HfScRh2Cu2Si4 (C222)

HfScRh2Cu2Si4 was modelled from ScRhCuSi2 (I-4m2) by replacing 50% of the Sc by Hf in an ordered pattern.

Our DFT code relaxed the cell in r2SCAN, with our DFT code's soft PAW datasets, plane waves to 500 eV, Gaussian smearing of 0.1 eV. A copy was also relaxed with the hybrid HSE06 (our DFT code) and PBEsol (our DFT code).

Computing times, on virtual CPUs of a shared Intel Xeon server
Method | k-points | One run
r2SCAN (our DFT code) | 6×6×6 | 2.8 min on 1 CPU
PBEsol (our DFT code) | 6×6×6 | 1.9 min on 1 CPU
r2SCAN-L (VASP) | 6×6×6 | not given
r2SCAN+SOC (our DFT code) | 6×6×6 | 3.4 min on 2 CPUs
HSE06 (our DFT code) | 6×6×6 | 2.8 min on 6 CPUs
HSEsol+SOC (our DFT code) | 6×6×6 | 10 min on 16 CPUs
One run is the wall time to compute the 10-atom cell from scratch, at fixed geometry with those k-points, plus any analysis of its bands, orbitals and charges, which differs between methods.

HSE06 tends to make a metal's bands too wide and its moments too large, so a GGA is often nearer to measurement. The density of states is a broadened average over interpolated bands, and can be 20% or more from the value at the Fermi level itself.

The crystal is orthorhombic (C222). Its primitive cell in POSCAR format:
HfScRh2Cu2Si4
1.0
-3.7994 3.7994 0
-3.8005 -3.8005 0
1.9003 1.9003 5.0908
Si Hf Sc Cu Rh
4 1 1 2 2
Direct
0 0.3884 0.7768
0.5 0.8879 0.7758
0.5 0.1121 0.2242
0 0.6116 0.2232
0 0 0
0.5 0.5 0
0.7503 0.5 0.5
0.2497 0 0.5
0.7521 0 0.5
0.2479 0.5 0.5

At 0 K, r2SCAN finds no imaginary vibration at the zone centre. Its r2SCAN energy of mixing from ScRhCuSi2 and HfRhCuSi2 in the I-4m2 structure is +4 meV/atom.

Property | Method and value
Formation energy (eV/atom) | r2SCAN gives −0.731, HSE06 gives −0.787, PBEsol gives −0.748
Volume per atom (Å³) | r2SCAN gives 14.70, HSE06 gives 14.71, PBEsol gives 14.50
Bulk modulus (GPa) | PBEsol gives 170
Density of states within 0.4 eV of E_F (states/eV per atom) | r2SCAN gives 0.50, HSE06 gives 0.41, PBEsol gives 0.53
Shear modulus (GPa) | PBEsol gives 62
Debye temperature from elasticity (K) | PBEsol gives 390

It has no band gap in r2SCAN. It has none in HSE06 or HSEsol+SOC either.